Computed properties of LaThIr6B4 (P6/mmm)

LaThIr6B4 was built from ThIr3B2 (P6/mmm) by replacing 50% of the Th by La in an ordered pattern.

Structure relaxed by r2SCAN in our DFT code. Relaxed separately: PBEsol (our DFT code) and the machine-learned potential PET-MAD-S 1.6.

Computing times, on virtual CPUs of a shared Intel Xeon (Granite Rapids) server
Method | k-points | One run
r2SCAN (our DFT code) | 7×7×5 | 66 s on 1 CPU
r2SCAN (VASP) | 7×7×5 | not given
PBEsol (our DFT code) | 7×7×5 | 69 s on 1 CPU
rSCAN (VASP) | 7×7×5 | not given
PET-MAD-S 1.6 | n/a | under 1 s on 1 CPU
One run is the wall time to compute the 12-atom cell from scratch, at fixed geometry with those k-points, plus any analysis of its bands, orbitals and charges, which differs between methods.

The density of states is a broadened average over interpolated bands, and can be 20% or more from the value at the Fermi level itself.

Property | Method and value
Formation energy (eV/atom) | r2SCAN gives −0.727, PBEsol gives −0.682, PET-MAD-S 1.6 gives −0.726
Volume per atom (Å³) | r2SCAN gives 13.94, PBEsol gives 13.68, PET-MAD-S 1.6 gives 13.94
Bulk modulus (GPa) | PBEsol gives 262
Density of states within 0.4 eV of E_F (states/eV per atom) | r2SCAN gives 0.34, PBEsol gives 0.38
Shear modulus (GPa) | PBEsol gives 118
Debye temperature from elasticity (K) | PBEsol gives 380

It has no band gap in r2SCAN.

At 0 K, r2SCAN finds no imaginary vibration at the zone centre, though PET-MAD-S 1.6 finds a vibration that is very soft or unstable.

data_LaThIr6B4
_symmetry_space_group_name_H-M 'P6/mmm'
_symmetry_Int_Tables_number 191
_cell_length_a 5.477
_cell_length_b 5.477
_cell_length_c 6.436
_cell_angle_alpha 90
_cell_angle_beta 90
_cell_angle_gamma 120
loop_
_atom_site_label
_atom_site_fract_x
_atom_site_fract_y
_atom_site_fract_z
B1 0.3333 0.6667 0
B2 0.3333 0.6667 0.5
Ir1 0 0.5 0.2515
La1 0 0 0
Th1 0 0 0.5